Crystal record: Mg2CdZnSe4 (P-4m2)

This crystal was built from Mg2CdZnTe4 (P-4m2; itself made from MgCdTe2 by substitution) by replacing Te by Se.

Method
r2SCAN: meta-GGA DFT (our DFT code), gave the structure
HSE06: hybrid DFT (our DFT code), at the r2SCAN geometry
PBEsol: plane-wave DFT (our DFT code), relaxed for itself

Computing times, on virtual CPUs of a shared AMD EPYC server
Method | k-points | One run
r2SCAN (our DFT code) | 7×7×3 | 69 s on 1 CPU
PBEsol (our DFT code) | 7×7×3 | 33 s on 1 CPU
r2SCAN+D3(BJ) (VASP) | 7×7×3 | not given
TM (VASP) | 7×7×3 | not given
HSE06 (our DFT code) | 4×4×2 | 2 min on 1 CPU
DD-RSH-CAM+SOC (our DFT code) | 4×4×1 | 5.9 min on 2 CPUs
One run is the wall time to compute the 8-atom cell from scratch, at fixed geometry with those k-points, plus any analysis of its bands, orbitals and charges, which differs between methods. One run of DD-RSH-CAM+SOC (our DFT code) leaves out the run for its permittivity. Semilocal runs correct the energies, forces and stresses of HSE06 (our DFT code) for a coarse k-mesh, and a single run's time leaves them out.

For the thermal conductivity, force constants were fitted to randomly displaced supercells, with k-meshes of their own, for the phonons' Boltzmann equation with three-phonon, four-phonon and isotope scattering. The crystal is perfect, ordered and at its 0 K volume, and conduction and scattering by electrons are left out. With r2SCAN or PBEsol, half of about 90 measured crystals came within a fifth and nine in ten within a factor of 2, not counting the softest and most anharmonic, for which no value is given. A random alloy can conduct several times less than an ordered one, and tens of times less if its masses differ widely. A learned potential lacks long-range dipole forces, and is typically 10 to 25% from DFT. The HSE06 k-mesh is coarse, which can put its gap about 0.05 eV off.

Structure
Tetragonal, P-4m2 (No. 115), with a = 4.182 Å, c = 11.885 Å
Mg 2f (1/2, 1/2, 0.2392)
Zn 1a (0, 0, 0)
Cd 1d (0, 0, 1/2)
Se 2g (0, 1/2, 0.1135), 2g (1/2, 0, 0.3640)

Stability
At 0 K, r2SCAN finds no imaginary vibration at the zone centre.

Properties
Property | r2SCAN | HSE06 | PBEsol
Band gap (eV) | 2.20 | 2.63 | 1.55
Formation energy (eV/atom) | −1.123 | n/a | −0.903
Volume per atom (Å³) | 25.98 | n/a | 25.64
Mean lattice thermal conductivity at 300 K (W/(m K)) | 7.54 | n/a | 6.19
Mean static permittivity | n/a | n/a | 8.8
Bulk modulus (GPa) | n/a | n/a | 52

In r2SCAN the gap is direct; the valence edge is mainly Se p.